Tetragonal ReMoO6 from first principles

ReMoO6 was built from WMoO6 (P4212; itself made from WO3 by substitution) by replacing W by Re, then rearranging the Mo and Re atoms into a pattern of space group P4/mnc.

Method
The geometry is from LDA (420 eV cutoff) under symmetry constraints. Values from the machine-learned potential MACE-MPA-0 and r2SCAN+rVV10 follow a separate relaxation.

Computing times, on virtual CPUs of a shared Intel Xeon (Granite Rapids) server
Method | k-points | One run
LDA | 6×6×4 | 80 s on 1 CPU
r2SCAN+rVV10 | 6×6×4 | 62 s on 1 CPU
MACE-MPA-0 | n/a | under 1 s on 1 CPU
One run is the wall time to compute the 16-atom cell from scratch, at fixed geometry with those k-points, plus any analysis of its bands, orbitals and charges, which differs between methods.

The relaxed crystal lies within 0.1 Å of the higher symmetry Fm-3m. In a test of crystals so near a higher symmetry, about one in twenty had stopped over 1 meV per atom short of its minimum. The density of states is a broadened average over interpolated bands, and can be 20% or more from the value at the Fermi level itself. The orbitals' densities at the program's own Fermi level add up to more than the LDA density of states. Two such values in three are over 10% too low, and some by half.

Structure
The crystal is tetragonal (P4/mnc). Its primitive cell in extended XYZ format, in Å:
16
Lattice="5.2908 0 0 0 5.2908 0 0 0 7.4879" pbc="T T T"
O 1.364 1.386 3.744
O 4.039 4.062 0
O 1.417 4.032 0
O 1.386 1.364 0
O 4.032 1.417 3.744
O 4.062 4.039 3.744
O 1.394 4.009 3.744
O 4.009 1.394 0
O 0.067 2.713 5.6
O 2.713 0.067 1.856
O 0.067 2.713 1.888
O 2.713 0.067 5.632
Mo 0.067 2.713 0
Mo 2.713 0.067 3.744
Re 2.713 0.067 0
Re 0.067 2.713 3.744

Stability
At 0 K, LDA finds it unstable, with imaginary vibration at the zone centre (down to 31i cm⁻¹).

Properties
Formation energy (eV/atom): LDA gives −2.112, r2SCAN+rVV10 gives −1.905
Volume per atom (Å³): LDA gives 13.10, MACE-MPA-0 gives 13.95, r2SCAN+rVV10 gives 13.31
Bulk modulus (GPa): LDA gives 112, MACE-MPA-0 gives 196
Density of states within 0.4 eV of E_F (states/eV per atom): LDA gives 0.14, r2SCAN+rVV10 gives 0.14
Shear modulus (GPa): LDA gives 122, MACE-MPA-0 gives 104
Debye temperature from elasticity (K): LDA gives 623, MACE-MPA-0 gives 591

It has no band gap in LDA, and the states at the Fermi level are mainly Re d, O p and Mo d.